Ni4BiSn2Sb (I4/mmm)

Ni4BiSn2Sb was modelled from Au4InSn2Sb (I4/mmm) by replacing Au by Ag, then replacing Ag by Ni, then replacing In by Bi.

How was it computed?
The geometry is from r2SCAN (our DFT code, 500 eV cutoff) under symmetry constraints. Values from the hybrid HSE06 (our DFT code), PBEsol (our DFT code) and the machine-learned potential PET-OMat-S follow a separate relaxation.

Computing times, on virtual CPUs of a shared AMD EPYC server
Method | k-points | One run
r2SCAN (our DFT code) | 10×10×10 | 2.3 min on 1 CPU
r2SCAN (VASP) | 10×10×10 | not given
PBEsol (our DFT code) | 10×10×10 | 78 s on 1 CPU
r2SCAN+rVV10 (our DFT code) | 10×10×10 | 91 s on 1 CPU
HSE06 (our DFT code) | 8×8×8 | 69 s on 12 CPUs
HISS (our DFT code) | 8×8×8 | 59 s on 12 CPUs
PET-OMat-S | n/a | 2.7 s on 1 CPU
PBEsol+DMFT (w2dynamics) | 8×8×8 | not given
One run is the wall time to compute the 8-atom cell from scratch, at fixed geometry with those k-points, plus any analysis of its bands, orbitals and charges, which differs between methods. DMFT's k-points and times are for primitive cells, which can have fewer atoms, and one run covers its bands and all the iterations of its loop.

A machine-learned potential finds that this structure, once disturbed, distorts and gains at least 140 meV per atom. The properties listed below are for a state with no moment on Ni. HSE06 tends to make a metal's bands too wide and its moments too large, so a GGA is often nearer to measurement. The density of states is a broadened average over interpolated bands, and can be 20% or more from the value at the Fermi level itself. A review of the runs doubts the density of states from HSE06 (our DFT code) and HISS (our DFT code), as the k-mesh, or the interpolation on it, may be too coarse.

Where are the atoms?
The crystal is tetragonal (I4/mmm). Its primitive cell in POSCAR format:
Ni4BiSn2Sb
1.0
-2.6296 2.6296 5.2858
2.6296 -2.6296 5.2858
2.6296 2.6296 -5.2858
Bi Sn Sb Ni
1 2 1 4
Direct
0 0 0
0.75 0.25 0.5
0.25 0.75 0.5
0.5 0.5 0
0.5 0 0.5
0 0.5 0.5
0.2589 0.2589 0
0.7411 0.7411 0

What does the calculation predict?
Property | r2SCAN | HSE06 | PBEsol | PET-OMat-S
Formation energy (eV/atom) | 0.174 | 0.084 | 0.084 | 0.103
Volume per atom (Å³) | 18.27 | 18.12 | 17.88 | 18.60
Density of states at E_F (states/eV per atom) | 0.63 | 0.49 | 0.65 | n/a
Highest phonon at Γ (cm⁻¹) | n/a | n/a | 204 | 203

It has no band gap in r2SCAN. It has none in HSE06 or HISS either. SOGGA11 in the program VASP disagrees on the formation energy, giving −0.084 eV/atom. Dynamical mean-field theory (PBEsol+DMFT in w2dynamics; U = 8.5 eV and J = 0.93 eV on Ni d; a static U of 2 eV on Sb p) describes the paramagnet at 600 K. Such results depend on U and J, and some true Mott insulators stay metals. The paramagnet is a Fermi liquid. It has a mass enhancement of 1.2 and no large unscreened d moment.

What is known of its stability?
At 0 K, PBEsol finds it unstable, with imaginary vibration at the zone centre (down to 91i cm⁻¹). In r2SCAN it is unstable against its elements.